Relaxed structures: Ba2PbSnSe3S

A uniaxial stress strained Ba2PbSnSe3S along [001]. Positive strain is tensile. Indices refer to the conventional cell of the ordered crystal (Pm). The atoms and the rest of the lattice relaxed, so that the only stress is the imposed one.

Ba2PbSnSe3S (Pm), -1% uniaxial strain along [001], relaxed in PBEsol (doubtful):
{"group": "Pm", "cell": {"a": 7.647, "b": 4.419, "c": 7.679, "beta": 109.6}, "sites": [["Ba", "1a", 0.998, 0, 0.9988], ["Ba", "1b", 0.5114, 0.5, 0.0157], ["Pb", "1b", 0.9917, 0.5, 0.4895], ["S", "1a", 0.7613, 0, 0.2576], ["Se", "1a", 0.2542, 0, 0.7343], ["Se", "1b", 0.253, 0.5, 0.2659], ["Se", "1b", 0.7362, 0.5, 0.7318], ["Sn", "1a", 0.4942, 0, 0.5064]]}

Ba2PbSnSe3S (Pm), +1% uniaxial strain along [001], relaxed in PBEsol:
{"group": "Pm", "cell": {"a": 7.611, "b": 4.403, "c": 7.802, "beta": 109.72}, "sites": [["Ba", "1a", 0.9915, 0, 0.9961], ["Ba", "1b", 0.024, 0.5, 0.5153], ["Pb", "1b", 0.4849, 0.5, 0.9935], ["S", "1a", 0.2571, 0, 0.772], ["Se", "1a", 0.7384, 0, 0.2606], ["Se", "1b", 0.2629, 0.5, 0.246], ["Se", "1b", 0.7295, 0.5, 0.7288], ["Sn", "1a", 0.5117, 0, 0.4877]]}

Ba2PbSnSe3S (Pm), +2% uniaxial strain along [001], relaxed in PBEsol (doubtful):
{"group": "Pm", "cell": {"a": 7.568, "b": 4.399, "c": 7.879, "beta": 109.85}, "sites": [["Ba", "1a", 0.9867, 0, 0.9942], ["Ba", "1b", 0.0293, 0.5, 0.5174], ["Pb", "1b", 0.483, 0.5, 0.996], ["S", "1a", 0.2573, 0, 0.7775], ["Se", "1a", 0.7411, 0, 0.2644], ["Se", "1b", 0.2605, 0.5, 0.2417], ["Se", "1b", 0.7282, 0.5, 0.7239], ["Sn", "1a", 0.5138, 0, 0.485]]}

Ba2PbSnSe3S (Pm), +2% uniaxial strain along [001], other dimensions held, relaxed in PBEsol (doubtful):
{"group": "Pm", "cell": {"a": 7.665, "b": 4.409, "c": 7.879, "beta": 110.0}, "sites": [["Ba", "1a", 0.9886, 0, 0.9951], ["Ba", "1b", 0.0271, 0.5, 0.5166], ["Pb", "1b", 0.4806, 0.5, 0.9951], ["S", "1a", 0.2551, 0, 0.7767], ["Se", "1a", 0.7399, 0, 0.2627], ["Se", "1b", 0.2619, 0.5, 0.2433], ["Se", "1b", 0.73, 0.5, 0.7253], ["Sn", "1a", 0.5168, 0, 0.4851]]}
